HfTi2N3 (P21/m)

This crystal was modelled from HfTi2N3 (P2/m; itself made from TiN by substitution) by rearranging the Ti and Hf atoms into a pattern of space group P21/m.

We optimised the atoms and lattice with plane-wave PBE in VASP, keeping the symmetry. For comparison we relaxed it with r2SCAN+SOC (our DFT code) and the machine-learned potential SevenNet-l3i5.

Computing times, on virtual CPUs of a shared Intel Xeon (Granite Rapids) server
Method | k-points | One run
PBE (VASP) | 6×10×4 | not given
r2SCAN+SOC (our DFT code) | 6×10×4 | 4.1 min on 16 CPUs
SevenNet-l3i5 | n/a | 1.3 s on 1 CPU
One run is the wall time to compute the 12-atom cell from scratch, at fixed geometry with those k-points, plus any analysis of its bands, orbitals and charges, which differs between methods.

The density of states is a broadened average over interpolated bands, and can be 20% or more from the value at the Fermi level itself.

The crystal is monoclinic (P21/m). Its primitive cell in POSCAR format:
HfTi2N3
1.0
5.353 0.0049 -0.0078
0.0028 -3.0838 0.004
0.0268 -0.0098 -7.5342
N Ti Hf
6 4 2
Direct
0.0056 0 0.4971
0.4944 0.5 0.5029
0.6615 0 0.8399
0.8385 0.5 0.1601
0.1704 0.5 0.8362
0.3296 0 0.1638
0.1705 0.5 0.3306
0.4872 0.5 0.9953
0.0128 0 0.0047
0.3295 0 0.6694
0.8362 0.5 0.6736
0.6638 0 0.3264

Formation energy (eV/atom): PBE gives −1.728, r2SCAN+SOC gives −1.909, SevenNet-l3i5 gives −1.764
Volume per atom (Å³): PBE gives 10.36, r2SCAN+SOC gives 10.26, SevenNet-l3i5 gives 10.35
Bulk modulus (GPa): SevenNet-l3i5 gives 267
Density of states within 0.4 eV of E_F (states/eV per atom): PBE gives 0.40, r2SCAN+SOC gives 0.38
Shear modulus (GPa): SevenNet-l3i5 gives 131
Debye temperature from elasticity (K): SevenNet-l3i5 gives 600

It has no band gap in PBE, and the states at the Fermi level are mainly Ti d.

At 0 K, PBE in our DFT code finds no imaginary vibration at the zone centre.